Computed properties of CoPt5Ni4 (P4/mmm)

CoPt5Ni4 was built from FePt5Ni4 (P4/mmm) by replacing Fe by Co.

How was it computed?
PBEsol: plane-wave DFT (VASP), gave the structure
MACE-MPA-0: machine-learned potential, relaxed for itself
r2SCAN: meta-GGA DFT (VASP), at the PBEsol geometry
TM: meta-GGA DFT (VASP), at the PBEsol geometry

Computing times, on virtual CPUs of a shared AMD EPYC server
Method | k-points | One run
PBEsol (VASP) | 12×12×2 | not given
r2SCAN (VASP) | 12×12×2 | not given
TM (VASP) | 12×12×2 | not given
MACE-MPA-0 | n/a | under 1 s on 1 CPU
PBEsol+DMFT (w2dynamics) | 14×14×2 | 14 min on 16 CPUs
One run is the wall time to compute the 10-atom cell from scratch, at fixed geometry with those k-points, plus any analysis of its bands, orbitals and charges, which differs between methods. DMFT's k-points and times are for primitive cells, which can have fewer atoms, and one run covers its bands and all the iterations of its loop.

Optical values are for the mean permittivity over polarisations, from direct transitions, broadened by 0.1 eV or more, and lack excitons, local fields and phonons. They have a k-mesh of their own (16×16×4), which can leave them a few per cent off. Free electrons have Gaussian fillings of 0.2 eV here, and an assumed damping of 0.1 eV. In tests on known metals, the reflectance of orange or red light was typically 5 points off, but up to 30 in coloured ones such as copper and gold. In tests on known crystals, the index and extinction at 193 nm were typically 0.1 off, and at times 0.6. TM is Tao and Mo's meta-GGA, which comes from an expansion of the density matrix. The spins were started parallel, and another order may lie lower.

Where are the atoms?
The crystal is tetragonal (P4/mmm). Its primitive cell in fractional coordinates:
a, b, c = 2.673, 2.673, 17.988 Å; α, β, γ = 90°, 90°, 90°
Co 0 0 0
Ni 0 0 0.201
Ni 0 0 0.799
Ni 0 0 0.4002
Ni 0 0 0.5998
Pt 0.5 0.5 0.5
Pt 0.5 0.5 0.0998
Pt 0.5 0.5 0.9002
Pt 0.5 0.5 0.3007
Pt 0.5 0.5 0.6993

What does the calculation predict?
Property | Method and value
Formation energy (eV/atom) | PBEsol gives −0.090, MACE-MPA-0 gives −0.094
Spin moment per atom (μB) | PBEsol gives 0.63, r2SCAN gives 0.75, TM gives 0.67
Volume per atom (Å³) | PBEsol gives 12.85, MACE-MPA-0 gives 13.43
Reflectance at 589 nm (%) | PBEsol gives 73.4, r2SCAN gives 69.5
Refractive index at 589 nm | PBEsol gives 2.23, r2SCAN gives 2.60
Extinction coefficient at 193 nm | PBEsol gives 1.54, r2SCAN gives 1.57
Bulk modulus (GPa) | MACE-MPA-0 gives 224

It has no band gap in PBEsol, and the states at the Fermi level are mainly Ni d and Pt d. Dynamical mean-field theory (PBEsol+DMFT in w2dynamics; U = 7.3 eV and J = 0.88 eV on Co d; U = 8.5 eV and J = 0.93 eV on Ni d) describes the paramagnet at 600 K. Such results depend on U and J. The paramagnet is a metal whose quasiparticles are damped, so its mass enhancement is rough. It has a mass enhancement of 1.9 and unscreened d moments of up to 1.2 μB.

What is known of its stability?
At 0 K, MACE-MPA-0 finds no imaginary vibration at the zone centre.